Relaxed structures: Y3AlTe6

Hydrostatic pressure was applied to Y3AlTe6. The atoms and the lattice relaxed at each pressure.

Y3AlTe6 (R-3), relaxed in HSE06 (VASP):
{"group": "R-3", "cell": {"a": 7.467, "c": 20.15}, "sites": [["Al", "3a", 0, 0, 0], ["Te", "18f", 0.0135, 0.6939, 0.0784], ["Y", "3b", 0, 0, 0.5], ["Y", "6c", 0, 0, 0.1782]]}

Y3AlTe6 (R-3), at 1 GPa, relaxed in HSE06 (VASP):
{"group": "R-3", "cell": {"a": 7.388, "c": 20.018}, "sites": [["Al", "3a", 0, 0, 0], ["Te", "18f", 0.0108, 0.356, 0.7438], ["Y", "3b", 0, 0, 0.5], ["Y", "6c", 0, 0, 0.1765]]}

Y3AlTe6 (R-3), at 1 GPa, relaxed in PBEsol (VASP):
{"group": "R-3", "cell": {"a": 7.234, "c": 19.931}, "sites": [["Al", "3a", 0, 0, 0], ["Te", "18f", 0.0037, 0.6599, 0.7415], ["Y", "3b", 0, 0, 0.5], ["Y", "6c", 0, 0, 0.1716]]}

Y3AlTe6 (R-3), at 1 GPa, relaxed in r2SCAN (VASP):
{"group": "R-3", "cell": {"a": 7.421, "c": 20.097}, "sites": [["Al", "3a", 0, 0, 0], ["Te", "18f", 0.0108, 0.6554, 0.744], ["Y", "3b", 0, 0, 0.5], ["Y", "6c", 0, 0, 0.1765]]}

Y3AlTe6 (R-3), at 2 GPa, relaxed in HSE06 (VASP):
{"group": "R-3", "cell": {"a": 7.315, "c": 19.913}, "sites": [["Al", "3a", 0, 0, 0], ["Te", "18f", 0.0082, 0.3518, 0.7426], ["Y", "3b", 0, 0, 0.5], ["Y", "6c", 0, 0, 0.1749]]}

Y3AlTe6 (R-3), at 2 GPa, relaxed in PBEsol (VASP):
{"group": "R-3", "cell": {"a": 7.161, "c": 19.845}, "sites": [["Al", "3a", 0, 0, 0], ["Te", "18f", 0.0013, 0.6616, 0.7405], ["Y", "3b", 0, 0, 0.5], ["Y", "6c", 0, 0, 0.1702]]}

Y3AlTe6 (R-3), at 2 GPa, relaxed in r2SCAN (VASP):
{"group": "R-3", "cell": {"a": 7.353, "c": 19.986}, "sites": [["Al", "3a", 0, 0, 0], ["Te", "18f", 0.0086, 0.6566, 0.743], ["Y", "3b", 0, 0, 0.5], ["Y", "6c", 0, 0, 0.1752]]}

Y3AlTe6 (R-3), at 4 GPa, relaxed in HSE06 (VASP):
{"group": "R-3", "cell": {"a": 7.186, "c": 19.756}, "sites": [["Al", "3a", 0, 0, 0], ["Te", "18f", 0.004, 0.3449, 0.7409], ["Y", "3b", 0, 0, 0.5], ["Y", "6c", 0, 0, 0.1724]]}

Y3AlTe6 (R-3), at 4 GPa, relaxed in PBEsol (VASP):
{"group": "R-3", "cell": {"a": 7.04, "c": 19.689}, "sites": [["Al", "3a", 0, 0, 0], ["Te", "18f", 0.0001, 0.3308, 0.4057], ["Y", "3b", 0, 0, 0.5], ["Y", "6c", 0, 0, 0.1681]]}

Y3AlTe6 (R-3), at 4 GPa, relaxed in r2SCAN (VASP):
{"group": "R-3", "cell": {"a": 7.23, "c": 19.82}, "sites": [["Al", "3a", 0, 0, 0], ["Te", "18f", 0.0048, 0.3458, 0.7414], ["Y", "3b", 0, 0, 0.5], ["Y", "6c", 0, 0, 0.1729]]}
